Gd4CuSn8 (Pmm2)

The starting structure is that of Sm4CuSn8 (Pmm2), with Sm replaced by Gd.

Method
VASP relaxed the atoms and the lattice in PBE+U, with PBE PAW potentials (Cu, Sn_d, Gd), a 520 eV cutoff, Gaussian smearing of 0.1 eV, U = 6 eV on Gd f and 6×6×2 k-points along the computed cell's own vectors. The spins are collinear and spin–orbit coupling is left out, so no moment has an orbital part. An atom's moment is the part within a sphere round it, so the atoms' moments needn't add up to the cell's.

Computing times, on virtual CPUs of a shared server
Method | k-points | Work | Runs | Total CPU time
PBE+U (VASP) | 6×6×2 | 1 cell of 13 atoms, relaxed | 4 | 100 h
A total includes any relaxation, mostly from another method's geometry, and further runs for band edges, spin states, other properties or references, whose cells and meshes can differ.

The PBE+U formation energy is against the pure elements, each relaxed by the same method, and has no fitted corrections. In a test on known compounds, such values lay typically 0.05 eV per atom from measured enthalpies, and over 0.18 in one case of ten. It doesn't show whether the crystal is stable against other compounds.

Structure
The crystal is orthorhombic (Pmm2). Its 13-atom cell in fractional coordinates:
a, b, c = 4.395, 4.444, 17.369 Å; α, β, γ = 90°, 90°, 90°
Cu 0 0 0.3209
Sn 0 0.5 0.2356
Sn 0 0 0.7503
Sn 0.5 0 0.2346
Sn 0.5 0.5 0.7562
Sn 0 0 0.4652
Sn 0 0.5 0.9328
Sn 0.5 0.5 0.0501
Sn 0.5 0 0.5782
Gd 0 0 0.0928
Gd 0 0.5 0.6082
Gd 0.5 0.5 0.3951
Gd 0.5 0 0.8969

Spin moments in μB, in the same order of atoms:
PBE+U: 0.00 −0.02 −0.01 −0.02 −0.02 −0.03 −0.03 −0.03 −0.03 6.92 6.92 6.94 6.92

Results
Net spin moment of the 13-atom cell: PBE+U gives 28.64 μB
Formation energy: PBE+U gives −0.527 eV/atom
Volume: PBE+U gives 26.09 Å³ per atom

In PBE+U the state given has parallel spins, and no gap or one of under 0.1 eV. Its spins started with sizes of 7 μB on Gd. The crystal was relaxed from a start with parallel spins. No other order was tried, so the true one is left open. The relaxation kept the symmetry of the atoms and their starting spins. Any distortions of under 0.02 Å were then averaged out.